Tetragonal ScNbS4 from first principles

ScNbS4 was built from SbNbS4 (I-4; itself made from GeS2 by substitution) by replacing Sb by Sc.

Method
Structure relaxed by PBEsol in the program VASP. Also run on that structure: the hybrid B3LYP (our DFT code). Relaxed separately: the machine-learned potential MACE-MPA-0 and r2SCAN+D3(BJ) (our DFT code).

Computing times, on virtual CPUs of a shared Intel Xeon (Granite Rapids) server
Method | k-points | One run
PBEsol (VASP) | 6×6×6 | not given
r2SCAN+D3(BJ) (our DFT code) | 6×6×6 | 27 s on 1 CPU
B3LYP (our DFT code) | 4×4×4 | 4.4 min on 1 CPU
MACE-MPA-0 | n/a | under 1 s on 1 CPU
One run is the wall time to compute the 6-atom cell from scratch, at fixed geometry with those k-points, plus any analysis of its bands, orbitals and charges, which differs between methods.

The formation energy's elemental references include the S8 molecule. In PBEsol, the valence edge lies off the points of symmetry and was only roughly located, which at times puts the hole mass 10% or more off.

Structure
data_ScNbS4
_symmetry_space_group_name_H-M 'I-4'
_symmetry_Int_Tables_number 82
_cell_length_a 5.558
_cell_length_b 5.558
_cell_length_c 10.348
_cell_angle_alpha 90
_cell_angle_beta 90
_cell_angle_gamma 90
loop_
_atom_site_label
_atom_site_fract_x
_atom_site_fract_y
_atom_site_fract_z
S1 0.2295 0.2495 0.372
Nb1 0 0.5 0.25
Sc1 0 0 0

Sc has 4 S at 2.44 Å; Nb has 4 S at 2.27 Å.

Stability
At 0 K, PBEsol in our DFT code finds no imaginary vibration at the zone centre.

Properties
Property | Method and value
Band gap (eV) | PBEsol gives 1.68, B3LYP gives 2.99, r2SCAN+D3(BJ) gives 2.01
Formation energy (eV/atom) | PBEsol gives −1.040, MACE-MPA-0 gives −1.063, r2SCAN+D3(BJ) gives −1.326
Volume per atom (Å³) | PBEsol gives 26.64, MACE-MPA-0 gives 29.52, r2SCAN+D3(BJ) gives 26.99
Bulk modulus (GPa) | MACE-MPA-0 gives 13
Harmonic-mean electron mass (m_e) | PBEsol gives 1.551, r2SCAN+D3(BJ) gives 1.467
Harmonic-mean hole mass (m_e) | PBEsol gives 1.97, r2SCAN+D3(BJ) gives 2.35
Shear modulus (GPa) | MACE-MPA-0 gives 9

In PBEsol the gap is indirect; the valence edge is mainly S p; the conduction edge is mainly Sc d and Nb d.